Crystal record: HfNb3O8 (R-3m)

HfNb3O8 was modelled from HfZr3O8 (R-3m; itself made from ZrO2 by substitution) by replacing Zr by Nb.

Method
The DFT code relaxed the cell in PBEsol, with the DFT code's soft PAW datasets, plane waves to 420 eV, Gaussian smearing of 0.1 eV. A copy was also relaxed with the machine-learned potential MACE-MPA-0.

Computing times, on virtual CPUs of a shared Intel Xeon (Granite Rapids) server
Method | k-points | One run
PBEsol | 10×10×10 | 2.9 min on 1 CPU
r2SCAN | 10×10×10 | 2.8 min on 1 CPU
MACE-MPA-0 | n/a | under 1 s on 1 CPU
One run is the wall time to compute the 12-atom cell from scratch, at fixed geometry with those k-points, plus any analysis of its bands, orbitals and charges, which differs between methods.

The density of states is a broadened average over interpolated bands, and can be 20% or more from the value at the Fermi level itself.

Structure
The crystal is trigonal (R-3m). Its primitive cell in POSCAR format:
HfNb3O8
1.0
-3.5843 0 0
1.7922 -3.1041 0
1.7922 1.0347 10.9981
O Nb Hf
8 3 1
Direct
0.6229 0.3114 0.9343
0.8691 0.9346 0.8037
0.1293 0.5646 0.6939
0.3678 0.1839 0.5517
0.6322 0.8161 0.4483
0.8707 0.4354 0.3061
0.1309 0.0654 0.1963
0.3771 0.6886 0.0657
0.4927 0.2464 0.7391
0 0.5 0.5
0.5073 0.7536 0.2609
0 0 0

Properties
Property | PBEsol | MACE-MPA-0
Formation energy (eV/atom) | −2.676 | −2.736
Volume per atom (Å³) | 10.20 | 10.76
Bulk modulus (GPa) | n/a | 280
Density of states within 0.4 eV of E_F (states/eV per atom) | 0.56 | n/a

It has no band gap in PBEsol, and the states at the Fermi level are mainly Nb d.

Stability
At 0 K, MACE-MPA-0 finds it unstable, with imaginary vibration in a supercell of 48 atoms (down to 150i cm⁻¹).